Relaxed structures: ScN

In ScN, every Sc atom was replaced by Al, Ga or In. Each began in the structure of ScN, and the atoms and the lattice relaxed within its symmetry.

ScN (Fm-3m), relaxed in revPBE (Quantum ESPRESSO):
{"group": "Fm-3m", "cell": {"a": 4.531}, "sites": [["N", "4b", 0, 0, 0.5], ["Sc", "4a", 0, 0, 0]]}

AlN (Fm-3m), relaxed in revPBE (Quantum ESPRESSO):
{"group": "Fm-3m", "cell": {"a": 4.071}, "sites": [["Al", "4a", 0, 0, 0], ["N", "4b", 0, 0, 0.5]]}

GaN (Fm-3m), relaxed in revPBE (Quantum ESPRESSO):
{"group": "Fm-3m", "cell": {"a": 4.289}, "sites": [["Ga", "4a", 0, 0, 0], ["N", "4b", 0, 0, 0.5]]}

InN (Fm-3m), relaxed in revPBE (Quantum ESPRESSO):
{"group": "Fm-3m", "cell": {"a": 4.732}, "sites": [["In", "4a", 0, 0, 0], ["N", "4b", 0, 0, 0.5]]}

InN (Fm-3m), held on the lattice of ScN, relaxed in revPBE (Quantum ESPRESSO):
{"group": "Fm-3m", "cell": {"a": 4.531}, "sites": [["In", "4a", 0, 0, 0], ["N", "4b", 0, 0, 0.5]]}

InN (Fm-3m), held on the lattice of ScN, relaxed in MS2 (GPAW):
{"group": "Fm-3m", "cell": {"a": 4.495}, "sites": [["In", "4a", 0, 0, 0], ["N", "4b", 0, 0, 0.5]]}
